CaPb2O5 (P-1)

CaPb2O5 was built from CaGe2O5 (P-1) by replacing Ge by Pb.

We optimised the atoms and lattice with plane-wave r2SCAN in VASP, keeping the symmetry. We then ran the hybrid HSE06 (VASP) on the result.

Computing times, on virtual CPUs of a shared Intel Xeon server
Method | k-points | One run
r2SCAN (VASP) | 5×5×4 | 4.6 min on 8 CPUs
SCAN (VASP) | 5×5×4 | 12 min on 2 CPUs
MGGAC (VASP) | 5×5×4 | 6 min on 4 CPUs
r2SCAN0 (VASP) | 3×3×2 | 7 min on 16 CPUs
HSE06 (VASP) | 3×3×3 | 19 min on 16 CPUs
One run is the wall time to compute the 16-atom cell from scratch, at fixed geometry with those k-points, plus any analysis of its bands, orbitals and charges, which differs between methods. Semilocal runs correct the energies, forces and stresses of HSE06 (VASP) for a coarse k-mesh, and a single run's time leaves them out.

An atom moved by 0.8 Å as the cell relaxed, so its bonds may not be those that it was built with. The cell's proportions changed by 26% as it relaxed. Spin-orbit coupling is left out of the properties listed below, though the crystal holds Pb. Optical values are for the mean permittivity over polarisations, from direct transitions, broadened by 0.1 eV or more, and lack excitons, local fields and phonons. They have a k-mesh of their own (8×8×6), which can leave them a few per cent off. For HSE06 they come from the transitions of r2SCAN, all moved by the difference between the direct gaps, which can jump by a few tenths of an eV where that gap changes its k-point or its bands. The onset of absorption is not the band gap. In tests on known crystals, it was typically 23% too low in PBEsol and 8% too low in r2SCAN, but 9% too high with the hybrid HSE06. The HSE06 k-mesh is coarse, which can put its gap about 0.05 eV off.

{"space_group": "P-1 (No. 2)", "abc_angstrom": [5.7, 6.385, 7.759], "angles": [109.32, 91.52, 114.94], "sites": [["O", "2i", 0.2049, 0.0163, 0.2581], ["O", "2i", 0.9971, 0.3444, 0.1414], ["O", "2i", 0.32, 0.3702, 0.6499], ["O", "2i", 0.7316, 0.1422, 0.4398], ["O", "2i", 0.5867, 0.8301, 0.0322], ["Ca", "2i", 0.3568, 0.7147, 0.2575], ["Pb", "1a", 0, 0, 0], ["Pb", "1b", 0, 0, 0.5], ["Pb", "2i", 0.634, 0.2637, 0.2365]]}

Property | Method and value
Band gap (eV) | r2SCAN gives 0.83, HSE06 gives 1.53
Formation energy (eV/atom) | r2SCAN gives −1.592
Volume per atom (Å³) | r2SCAN gives 14.82
Onset of strong absorption (10 per μm), in eV | r2SCAN gives 2.10, HSE06 gives 2.53

In r2SCAN the gap is indirect; the valence edge is mainly O p; the conduction edge is mainly O p and Pb s. r2SCAN0 typically makes a semiconductor's gap 0.7 eV too wide. The hybrid r2SCAN0 in the program VASP disagrees on the band gap, giving 2.42 eV.

At 0 K, the machine-learned potential SevenNet-0 finds no imaginary vibration in a supercell of 64 atoms.